Orthorhombic CsCuS from first principles

The starting structure is a calculated one from the Alexandria database (agm003278120).

How was it computed?
Our DFT code relaxed the cell in r2SCAN, with our DFT code's soft PAW datasets, plane waves to 500 eV, Gaussian smearing of 0.02 eV. That geometry also served for the hybrid HSE06 (our DFT code) and LDA+SOC (GPAW). A copy was also relaxed with PBEsol (our DFT code).

Computing times, on virtual CPUs of a shared Intel Xeon server
Method | k-points | One run
r2SCAN (our DFT code) | 5×5×5 | 53 s on 1 CPU
PBEsol (our DFT code) | 5×5×5 | 26 s on 1 CPU
LDA+SOC (GPAW) | 5×5×5 | not given
r2SCAN+D3(BJ) (VASP) | 5×5×5 | not given
Hartree-Fock (VASP) | 3×3×3 | not given
HSE06 (our DFT code) | 3×3×3 | 51 s on 1 CPU
One run is the wall time to compute the 6-atom cell from scratch, at fixed geometry with those k-points, plus any analysis of its bands, orbitals and charges, which differs between methods.

The formation energy's elemental references include the S8 molecule.

Where are the atoms?
{"space_group": "Cmcm (No. 63)", "abc_angstrom": [5.347, 14.922, 5.08], "angles": [90, 90, 90], "sites": [["S", "4c", 0, 0.1159, 0.75], ["Cu", "4a", 0, 0, 0], ["Cs", "4c", 0, 0.6475, 0.25]]}

What is known of its stability?
At 0 K, r2SCAN finds no imaginary vibration at the zone centre.

What does the calculation predict?
Property | Method and value
Band gap (eV) | r2SCAN gives 1.78, HSE06 gives 2.70, PBEsol gives 1.46, LDA+SOC gives 1.54
Formation energy (eV/atom) | r2SCAN gives −0.923, PBEsol gives −0.775
Volume per atom (Å³) | r2SCAN gives 33.78, PBEsol gives 32.46
Mean static permittivity | r2SCAN gives 7.2, PBEsol gives 8.2
Bulk modulus (GPa) | PBEsol gives 18
Harmonic-mean electron mass (m_e) | r2SCAN gives 0.385, PBEsol gives 0.352
Long-wavelength refractive index | r2SCAN gives 1.97, PBEsol gives 2.10
Shear modulus (GPa) | PBEsol gives 7
Debye temperature from elasticity (K) | PBEsol gives 140

In r2SCAN the gap is direct; the valence edge is mainly Cu d and S p; the conduction edge is mainly Cs d and Cu p. Hartree-Fock typically makes a semiconductor's gap 5.9 eV too wide. Hartree-Fock in the program VASP disagrees on the band gap, giving 9.22 eV.